Relaxed structures: PdTa2S2Se4

Sheets with different numbers of layers were taken from layered PdTa2S2Se4, stacked as in the bulk. Each sheet stands free in vacuum, and its atoms and in-plane lattice relaxed.

A sheet of PdTa2S2Se4 (C2/m), 1 layer, relaxed in PBE+D3(BJ) (VASP):
9
Lattice="9.4422 -0.0069 0 -0.5792 3.263 0 0 0 16.9636" pbc="T T F"
Se 1.402 0.249 6.462
Se 4.483 0.796 7.082
S 6.898 2.907 7.263
Ta 2.393 2.108 8.009
Pd 0 0 8.482
Ta 6.47 1.148 8.954
S 1.965 0.349 9.7
Se 4.38 2.46 9.882
Se 7.461 3.007 10.501

A sheet of PdTa2S2Se4 (C2/m), 2 layers, relaxed in PBE+D3(BJ) (VASP):
18
Lattice="9.4572 -0.0046 0 -0.5793 3.2637 0 0 0 22.935" pbc="T T F"
Se 1.377 0.244 6.452
Se 4.455 0.791 7.052
S 6.903 2.909 7.217
Ta 2.369 2.104 7.993
Pd 8.852 3.254 8.469
Ta 6.453 1.145 8.898
S 1.944 0.345 9.684
Se 4.374 2.46 9.834
Se 7.41 2.999 10.458
Se 0.366 1.748 12.477
Se 3.402 2.287 13.101
S 6.412 1.138 13.251
Ta 1.902 0.338 14.037
Pd 8.382 1.488 14.466
Ta 5.407 2.643 14.942
S 0.873 1.838 15.718
Se 3.9 0.692 15.883
Se 6.978 1.239 16.483
